Computed properties of HfW2N3 (Amm2)

This crystal was modelled from NbW2N3 (Amm2; itself made from WN by substitution) by replacing Nb by Hf.

Method
r2SCAN: meta-GGA DFT (VASP), gave the structure
PBE: plane-wave DFT (Quantum ESPRESSO), relaxed for itself
PET-OMat-S: machine-learned potential, relaxed for itself

Computing times, on virtual CPUs of a shared server
Method | k-points | One run
r2SCAN (VASP) | 13×14×13 | not given
PBE (Quantum ESPRESSO) | 13×14×13 | 5 min on 8 CPUs
PET-OMat-S | n/a | under 1 s on 1 CPU
One run is the wall time to compute the 6-atom cell from scratch, at fixed geometry with those k-points, plus any analysis of its bands, orbitals and charges, which differs between methods.

The density of states is a broadened average over interpolated bands, and can be 20% or more from the value at the Fermi level itself.

Structure
data_HfW2N3
_symmetry_space_group_name_H-M 'Amm2'
_symmetry_Int_Tables_number 38
_cell_length_a 2.89
_cell_length_b 2.921
_cell_length_c 15.155
_cell_angle_alpha 90
_cell_angle_beta 90
_cell_angle_gamma 90
loop_
_atom_site_label
_atom_site_fract_x
_atom_site_fract_y
_atom_site_fract_z
N1 0 0 0.5518
N2 0 0 0.2276
N3 0 0 0.8877
Hf1 0.5 0 0.667
W1 0.5 0 0.9957
W2 0.5 0 0.3368

Properties
Formation energy (eV/atom): r2SCAN gives −0.814, PBE gives −0.650, PET-OMat-S gives −0.718
Volume per atom (Å³): r2SCAN gives 10.66, PBE gives 10.80, PET-OMat-S gives 10.80
Bulk modulus (GPa): PET-OMat-S gives 331
Density of states at E_F (states/eV per atom): r2SCAN gives 0.28, PBE gives 0.30

It has no band gap in r2SCAN, and the states at the Fermi level are mainly W d.

Stability
At 0 K, PET-OMat-S finds no imaginary vibration in a supercell of 24 atoms.